Relaxed structures: Y2MnZrS6

One point defect at a time was put into Y2MnZrS6: Zr-on-Y antisite (site 1 of 2); S interstitial. The perfect cell has 30 atoms. Its lattice was held, and the atoms relaxed.

A neutral S interstitial in Y2MnZrS6 (R3), 30-atom cell, spin-polarized, relaxed in r2SCAN (VASP):
31
Lattice="-6.6696 0 0 -3.3348 5.776 0 0 0 -17.8889" pbc="T T T"
S -7.539 5.635 -16.795
S -4.716 3.721 -16.665
S -7.638 1.99 -16.514
Mn -3.323 1.891 -15.542
Y -6.69 3.854 -14.799
S -5.362 1.716 -13.765
S -2.531 3.788 -13.791
S -2.173 0.265 -13.749
Zr -0.009 0.007 -12.491
Y -3.354 1.931 -11.917
S -7.574 1.823 -10.808
S -4.488 4.103 -10.808
S -8.016 5.639 -10.8
Mn -6.692 3.86 -9.643
Y -3.379 5.773 -8.937
S -5.514 2.185 -7.89
S -8.738 3.647 -7.879
S -5.874 5.698 -7.889
Zr -3.377 1.938 -6.605
Y -6.692 3.843 -6.038
S -1.339 1.728 -4.98
S -4.509 0.234 -4.92
S -4.268 3.691 -4.882
Mn -0.112 0.034 -3.723
Y -3.304 1.838 -3.05
S -8.429 4.279 -2.521
S -5.792 1.841 -1.867
S -5.264 5.495 -1.903
S -2.44 3.211 -0.859
Zr -6.656 3.776 -0.52
Y -3.313 5.728 -0.034

A neutral S interstitial in Y2MnZrS6 (R3), 30-atom cell, spin-polarized, relaxed in PBEsol (VASP):
31
Lattice="-6.585 0 0 -3.2925 5.7028 0 0 0 -17.5497" pbc="T T T"
S -7.422 5.583 -16.457
S -4.634 3.658 -16.33
S -7.524 1.913 -16.191
Mn -3.262 1.861 -15.238
Y -6.608 3.797 -14.486
S -2.534 3.718 -13.569
S -2.136 0.289 -13.522
S -5.264 1.66 -13.548
Zr -0.005 0.002 -12.253
Y -3.312 1.903 -11.68
S -7.448 1.831 -10.611
S -4.474 4.057 -10.603
S -7.903 5.529 -10.591
Mn -6.609 3.81 -9.43
Y -0.052 0 -8.75
S -5.451 2.196 -7.773
S -8.608 3.584 -7.772
S -5.839 5.637 -7.772
Zr -3.35 1.933 -6.468
Y -6.615 3.821 -5.916
S -1.316 1.709 -4.882
S -4.506 0.245 -4.804
S -4.194 3.704 -4.796
Mn -0.135 0.068 -3.626
Y -3.262 1.845 -2.977
S -8.392 4.257 -2.411
S -5.743 1.836 -1.901
S -5.212 5.418 -1.909
S -2.35 3.06 -0.74
Zr -6.546 3.729 -0.483
Y -9.8 5.599 -0.121
